Trigonal Li4BiMn3O8 from first principles

The starting structure is that of Li4BiNi3O8 (R-3m), with Ni replaced by Mn.

VASP relaxed the atoms and the lattice in PBE+U, with PBE PAW potentials (Li_sv, O, Mn_pv, Bi), a 520 eV cutoff, Gaussian smearing of 0.05 eV, U = 3.9 eV on Mn d and 5×5×5 k-points along the computed cell's own vectors. r2SCAN was run once at that geometry, with no U, from the same starting spins. The spins are collinear and spin–orbit coupling is left out, so no moment has an orbital part. An atom's moment is the part within a sphere round it, so the atoms' moments needn't add up to the cell's. In a test, such moments on V to Ni lay typically 0.2 to 0.4 μB from measured ordered moments. In a test, a search of spin orders like the one below ended with antiparallel spins for three in four known antiferromagnets, and with parallel ones for seven in eight ferromagnets.

Computing times, on virtual CPUs of a shared Intel Xeon server
Method | k-points | Work | Runs | Total CPU time
PBE+U (VASP) | 5×5×5 | 1 cell of 16 atoms, relaxed | 5 | 47 min
r2SCAN (VASP) | 5×5×5 | 1 cell of 16 atoms, fixed geometry | 1 | 17 min
A total includes any relaxation, mostly from another method's geometry, and further runs for band edges, spin states, other properties or references, whose cells and meshes can differ.

A machine-learned potential finds that the relaxed structure, once disturbed, distorts and gains about 13 meV per atom or more. In a metal, r2SCAN tends to overstate moments. The PBE+U formation energy is against the pure elements, each relaxed by the same method but with no U on Mn. It includes the fitted corrections of Wang et al. (2021) that the Materials Project uses: −0.687 eV for each O and −1.668 eV for each Mn. In a test on known compounds, such values lay typically 0.05 eV per atom from measured enthalpies, and over 0.18 in one case of ten. It doesn't show whether the crystal is stable against other compounds.

The crystal is trigonal, R-3m (No. 166, hexagonal axes), with a = 6.294 Å, c = 15.007 Å. These and the sites are of the conventional cell, and the computed one has 16 atoms.

Element | Site | Position | Spin moment in PBE+U (μB) | Spin moment in r2SCAN (μB)
Li | 9d | 0, 1/2, 1/2 | 0.00 | 0.00
Li | 3b | 0, 0, 1/2 | 0.00 | 0.00
O | 18h | 0.1640, 0.3280, 0.0827 | 0.02 | 0.04
O | 6c | 0, 0, 0.2665 | −0.08 | −0.02
Mn | 9e | 0, 1/2, 0 | 4.37 | 4.19
Bi | 3a | 0, 0, 0 | −0.02 | −0.04

Property | Method and value
Net spin moment of the 16-atom cell | PBE+U gives 13.58 μB, r2SCAN gives 13.22 μB
Formation energy | PBE+U gives −1.946 eV/atom
Volume | PBE+U gives 10.72 Å³ per atom

In PBE+U the state given has parallel spins, and no gap or one of under 0.1 eV. Its spins started with sizes of 5 μB on Mn. The crystal was first relaxed from a start with parallel spins, and one other pattern of signs was then tried at that geometry. The first state is the one given. The other had antiparallel spins that don't cancel, with a net moment of 4.49 μB for this cell, and lay 23 meV per atom of Mn above it. An order that wasn't tried may lie lower. The relaxation kept the symmetry of the atoms and their starting spins. Any distortions of under 0.02 Å were then averaged out.